Relaxed structures: SrCo2As2

In SrCo2As2, every Co atom was replaced by Ni, Ru or Pd. Each began in the structure of SrCo2As2, and the atoms and the lattice relaxed within its symmetry.

SrCo2As2 (I4/mmm), spin-polarized, relaxed in r2SCAN:
{"group": "I4/mmm", "cell": {"a": 3.984, "c": 11.402}, "sites": [["As", "4e", 0, 0, 0.3519], ["Co", "4d", 0, 0.5, 0.25], ["Sr", "2a", 0, 0, 0]]}

SrCo2As2 (I4/mmm), spin-polarized, relaxed in PBEsol:
{"group": "I4/mmm", "cell": {"a": 3.899, "c": 11.461}, "sites": [["As", "4e", 0, 0, 0.356], ["Co", "4d", 0, 0.5, 0.25], ["Sr", "2a", 0, 0, 0]]}

SrCo2As2 (I4/mmm), spin-polarized, relaxed in HSE06 (doubtful: it relaxed to a cell whose proportions differ from the given one's by over 8%):
{"group": "I4/mmm", "cell": {"a": 4.129, "c": 10.279}, "sites": [["As", "4e", 0, 0, 0.3532], ["Co", "4d", 0, 0.5, 0.25], ["Sr", "2a", 0, 0, 0]]}

SrPd2As2 (I4/mmm), relaxed in HSE06:
{"group": "I4/mmm", "cell": {"a": 4.399, "c": 10.163}, "sites": [["As", "4e", 0, 0, 0.3777], ["Pd", "4d", 0, 0.5, 0.25], ["Sr", "2a", 0, 0, 0]]}

SrPd2As2 (I4/mmm), held on the lattice of SrCo2As2, relaxed in r2SCAN:
{"group": "I4/mmm", "cell": {"a": 3.984, "c": 11.403}, "sites": [["As", "4e", 0, 0, 0.3847], ["Pd", "4d", 0, 0.5, 0.25], ["Sr", "2a", 0, 0, 0]]}

SrPd2As2 (I4/mmm), held on the lattice of SrCo2As2, relaxed in PBEsol:
{"group": "I4/mmm", "cell": {"a": 3.899, "c": 11.46}, "sites": [["As", "4e", 0, 0, 0.3858], ["Pd", "4d", 0, 0.5, 0.25], ["Sr", "2a", 0, 0, 0]]}

SrPd2As2 (I4/mmm), held on the lattice of SrCo2As2, relaxed in HSE06 (doubtful: it relaxed to a cell whose proportions differ from the given one's by over 8%):
{"group": "I4/mmm", "cell": {"a": 4.128, "c": 10.286}, "sites": [["As", "4e", 0, 0, 0.3835], ["Pd", "4d", 0, 0.5, 0.25], ["Sr", "2a", 0, 0, 0]]}
